Relaxed structures: BaIrRhCu

Films of BaIrRhCu with (11-20) faces were cut to different thicknesses. Each has the bulk's composition, and bare surfaces. The in-plane lattice was held at the bulk's, and all atoms relaxed.

The (11-20) surface of BaIrRhCu (R3m), 4.3 Å film, spin-polarized, relaxed in PBEsol:
8
Lattice="7.3676 0.0033 0 -2.2716 5.5082 0 0 0 15.166" pbc="T T F"
Cu 0.349 4.722 6.363
Rh 4.9 0.686 6.6
Ba 2.631 2.702 6.605
Ir 6.132 2.789 6.678
Ir 3.584 0.034 8.488
Rh 0.08 3.438 8.566
Ba -2.188 5.454 8.561
Cu 5.168 1.97 8.803

The (11-20) surface of BaIrRhCu (R3m), 4.3 Å film, spin-polarized, relaxed in r2SCAN:
8
Lattice="7.463 -0.0428 0 -2.3355 5.5883 0 0 0 15.166" pbc="T T F"
Cu 0.32 4.765 6.371
Rh 4.947 0.675 6.568
Ba 2.652 2.72 6.585
Ir 6.206 2.781 6.686
Ir 3.643 0.009 8.48
Rh 0.048 3.49 8.598
Ba -2.247 5.536 8.581
Cu 5.219 1.95 8.795

The (11-20) surface of BaIrRhCu (R3m), 6.5 Å film, spin-polarized, relaxed in PBEsol:
12
Lattice="7.3676 0.0033 0 -2.2716 5.5082 0 0 0 17.332" pbc="T T F"
Ba 2.586 2.745 6.413
Cu 0.337 4.752 6.507
Rh 4.749 0.744 6.594
Ir -0.929 2.541 6.635
Ba -0.014 0.049 8.666
Cu 5.057 2.138 8.666
Rh -0.046 3.464 8.666
Ir 1.45 5.473 8.666
Rh 4.749 0.744 10.738
Ir -0.929 2.541 10.697
Cu 0.337 4.752 10.825
Ba 2.586 2.745 10.919

The (11-20) surface of BaIrRhCu (R3m), 6.5 Å film, spin-polarized, relaxed in r2SCAN (doubtful):
12
Lattice="7.463 -0.0428 0 -2.3355 5.5883 0 0 0 17.332" pbc="T T F"
Ba 2.616 2.742 6.355
Cu 0.327 4.795 6.47
Rh 4.787 0.722 6.584
Ir -1.003 2.629 6.644
Ba 0.007 0.016 8.666
Cu 5.137 2.097 8.666
Rh 0.015 3.51 8.666
Ir 1.372 5.553 8.666
Rh 4.787 0.722 10.748
Ir -1.003 2.629 10.688
Cu 0.327 4.795 10.862
Ba 2.616 2.742 10.977

The (11-20) surface of BaIrRhCu (R3m), 8.7 Å film, spin-polarized, relaxed in PBEsol:
16
Lattice="7.3676 0.0033 0 -2.2716 5.5082 0 0 0 19.4979" pbc="T T F"
Ba 2.639 2.713 6.492
Cu 0.391 4.738 6.463
Rh 4.822 0.684 6.591
Ir 6.219 2.711 6.65
Ba 0.014 0.021 8.497
Cu 5.109 2.053 8.733
Rh -0.051 3.481 8.654
Ir 1.512 5.394 8.658
Rh 4.769 0.728 10.844
Ir -1.036 2.639 10.84
Cu 0.29 4.805 10.765
Ba 2.562 2.777 11.001
Ir 1.399 5.463 12.848
Rh 0.002 3.437 12.907
Cu 5.211 1.986 13.035
Ba -2.18 5.465 13.006

The (11-20) surface of BaIrRhCu (R3m), 8.7 Å film, spin-polarized, relaxed in r2SCAN (doubtful):
16
Lattice="7.463 -0.0428 0 -2.3355 5.5883 0 0 0 19.4979" pbc="T T F"
Ba 2.631 2.747 6.394
Cu 0.325 4.807 6.462
Rh 4.812 0.697 6.56
Ir -1.01 2.642 6.627
Ba 0.003 0.017 8.473
Cu 5.186 2.041 8.67
Rh -0.073 3.548 8.696
Ir 1.451 5.47 8.664
Rh 4.826 0.732 10.802
Ir -1.113 2.698 10.834
Cu 0.286 4.856 10.828
Ba 2.567 2.79 11.024
Rh -0.087 3.512 12.937
Ir 1.553 5.415 12.871
Cu 5.224 1.992 13.036
Ba -2.268 5.563 13.104
